Relaxed structures: MgGdGa

In MgGdGa, every Gd atom was replaced by Y, La or Au. Each began in the structure of MgGdGa, and the atoms and the lattice relaxed within its symmetry.

MgGdGa (P-62m), spin-polarized, relaxed in r2SCAN:
{"group": "P-62m", "cell": {"a": 7.325, "c": 4.448}, "sites": [["Ga", "1a", 0, 0, 0], ["Ga", "2d", "1/3", "2/3", 0.5], ["Gd", "3f", 0, 0.5752, 0], ["Mg", "3g", 0, 0.243, 0.5]]}

MgYGa (P-62m), relaxed in PBEsol:
{"group": "P-62m", "cell": {"a": 7.203, "c": 4.387}, "sites": [["Ga", "1a", 0, 0, 0], ["Ga", "2d", "1/3", "2/3", 0.5], ["Mg", "3g", 0, 0.244, 0.5], ["Y", "3f", 0, 0.5742, 0]]}

MgLaGa (P-62m), relaxed in PBEsol:
{"group": "P-62m", "cell": {"a": 7.481, "c": 4.581}, "sites": [["Ga", "1a", 0, 0, 0], ["Ga", "2d", "1/3", "2/3", 0.5], ["La", "3f", 0, 0.5763, 0], ["Mg", "3g", 0, 0.2424, 0.5]]}

MgAuGa (P-62m), unstable to distortion according to a learned potential, relaxed in PBEsol:
{"group": "P-62m", "cell": {"a": 7.648, "c": 3.05}, "sites": [["Au", "3f", 0, 0.6387, 0], ["Ga", "1a", 0, 0, 0], ["Ga", "2d", "1/3", "2/3", 0.5], ["Mg", "3g", 0, 0.2963, 0.5]]}

MgAuGa (P-62m), unstable to distortion according to a learned potential, relaxed in r2SCAN:
{"group": "P-62m", "cell": {"a": 7.638, "c": 3.104}, "sites": [["Au", "3f", 0, 0.6376, 0], ["Ga", "1a", 0, 0, 0], ["Ga", "2d", "1/3", "2/3", 0.5], ["Mg", "3g", 0, 0.2933, 0.5]]}

MgLaGa (P-62m), held on the lattice of MgGdGa, relaxed in PBEsol:
{"group": "P-62m", "cell": {"a": 7.249, "c": 4.419}, "sites": [["Ga", "1a", 0, 0, 0], ["Ga", "2d", "1/3", "2/3", 0.5], ["La", "3f", 0, 0.5747, 0], ["Mg", "3g", 0, 0.2409, 0.5]]}
